Relaxed structures: NbAs2

In NbAs2, every Nb atom was replaced by Mo, Ta or W. Each began in the structure of NbAs2, and the atoms and the lattice relaxed within its symmetry.

NbAs2 (C2/m), relaxed in AM05 (VASP):
{"group": "C2/m", "cell": {"a": 9.338, "b": 3.359, "c": 7.781, "beta": 119.34}, "sites": [["As", "4i", 0.0951, 0.5, 0.8919], ["As", "4i", 0.1413, 0, 0.5282], ["Nb", "4i", 0.1569, 0, 0.1958]]}

WAs2 (C2/m), relaxed in AM05 (VASP):
{"group": "C2/m", "cell": {"a": 9.038, "b": 3.284, "c": 7.653, "beta": 119.16}, "sites": [["As", "4i", 0.0978, 0.5, 0.8912], ["As", "4i", 0.1455, 0, 0.5321], ["W", "4i", 0.1521, 0, 0.2004]]}

WAs2 (C2/m), held on the lattice of NbAs2, relaxed in r2SCAN (VASP):
{"group": "C2/m", "cell": {"a": 9.371, "b": 3.415, "c": 7.836, "beta": 119.5}, "sites": [["As", "4i", 0.0952, 0.5, 0.8954], ["As", "4i", 0.1477, 0, 0.5342], ["W", "4i", 0.1502, 0, 0.2008]]}
